Triclinic C10H10AuN2Te8 from first principles

C10H10AuN2Te8 was derived from C10H10AuN2S8 (P-1) by replacing S by Te.

How was it computed?
We optimised the atoms and lattice with plane-wave r2SCAN+D3(BJ) in our DFT code, keeping the symmetry. For comparison we relaxed it with rVV10 (our DFT code).

Computing times, on virtual CPUs of a shared AMD EPYC server
Method | k-points | One run
r2SCAN+D3(BJ) (our DFT code) | 3×3×1 | 1.7 min on 4 CPUs
r2SCAN+D3(BJ) (VASP) | 3×3×1 | not given
rVV10 (our DFT code) | 3×3×1 | 92 s on 4 CPUs
r2SCAN (VASP) | 3×3×1 | not given
TASK (VASP) | 3×3×1 | not given
B3PW91 (VASP) | 2×2×1 | not given
HSE06+D3(BJ) (our DFT code) | 2×2×1 | 58 s on 6 CPUs
One run is the wall time to compute the 62-atom cell from scratch, at fixed geometry with those k-points, plus any analysis of its bands, orbitals and charges, which differs between methods. Semilocal runs correct the energies, forces and stresses of HSE06+D3(BJ) (our DFT code) for a coarse k-mesh, and a single run's time leaves them out.

A machine-learned potential finds that this structure, once disturbed, distorts and gains at least 7 meV per atom. The last r2SCAN+D3(BJ) run on this cell left a force of 0.07 eV/Å, so it isn't at rest in the electronic state that this run found. The formation energy's elemental references include diamond-cubic C.

Where are the atoms?
The crystal is triclinic (P-1). Its primitive cell in POSCAR format:
C10H10AuN2Te8
1.0
8.1581 0.1748 0.1101
3.6369 8.003 0.1099
1.0538 0.1045 17.1406
H C N Te Au
20 20 4 16 2
Direct
0.6379 0.4934 0.3771
0.3621 0.5066 0.6229
0.8784 0.3744 0.3681
0.1216 0.6256 0.6319
0.8727 0.286 0.5102
0.1273 0.714 0.4898
0.7316 0.2289 0.4566
0.2684 0.7711 0.5434
0.6347 0.4054 0.5186
0.3653 0.5946 0.4814
0.5895 0.9857 0.7154
0.4105 0.0143 0.2846
0.8284 0.8565 0.7125
0.1716 0.1435 0.2875
0.8591 0.9243 0.5716
0.1409 0.0757 0.4284
0.7518 0.1114 0.6259
0.2482 0.8886 0.3741
0.6206 0.0466 0.57
0.3794 0.9534 0.43
0.7394 0.8472 0.1746
0.2606 0.1528 0.8254
0.7818 0.937 0.227
0.2182 0.063 0.773
0.7745 0.7572 0.3245
0.2255 0.2428 0.6755
0.7624 0.4442 0.4087
0.2376 0.5558 0.5913
0.7498 0.3357 0.4778
0.2502 0.6643 0.5222
0.7639 0.5003 0.9139
0.2361 0.4997 0.0861
0.7274 0.4046 0.8628
0.2726 0.5954 0.1372
0.7115 0.5898 0.7645
0.2885 0.4102 0.2355
0.7079 0.9063 0.6784
0.2921 0.0937 0.3216
0.7361 0.0015 0.6069
0.2639 0.9985 0.3931
0.7998 0.8893 0.304
0.2002 0.1107 0.696
0.7014 0.4514 0.7859
0.2986 0.5486 0.2141
0.7016 0.8998 0.0576
0.2984 0.1002 0.9424
0.8255 0.1503 0.1948
0.1745 0.8497 0.8052
0.7035 0.6497 0.2312
0.2965 0.3503 0.7688
0.7974 0.6646 0.4394
0.2026 0.3354 0.5606
0.6942 0.1879 0.8968
0.3058 0.8121 0.1032
0.8156 0.4472 0.03
0.1844 0.5528 0.97
0.7695 0.7099 0.8567
0.2305 0.2901 0.1433
0.6654 0.6882 0.6513
0.3346 0.3118 0.3487
0.7607 0.1725 0.0456
0.2393 0.8275 0.9544

What is known of its stability?
At 0 K, rVV10 finds no imaginary vibration at the zone centre. In r2SCAN+D3(BJ) it is unstable against its elements.

What does the calculation predict?
Property | Method and value
Formation energy (eV/atom) | r2SCAN+D3(BJ) gives 0.212, rVV10 gives 0.211
Volume per atom (Å³) | r2SCAN+D3(BJ) gives 17.86, rVV10 gives 17.94
Bulk modulus (GPa) | rVV10 gives 13
Shear modulus (GPa) | rVV10 gives 5

It has no band gap in r2SCAN+D3(BJ). It has none in HSE06+D3(BJ) either. The machine-learned potential PET-OMAD-S+D3(BJ) has no result, as it relaxes the crystal to another structure.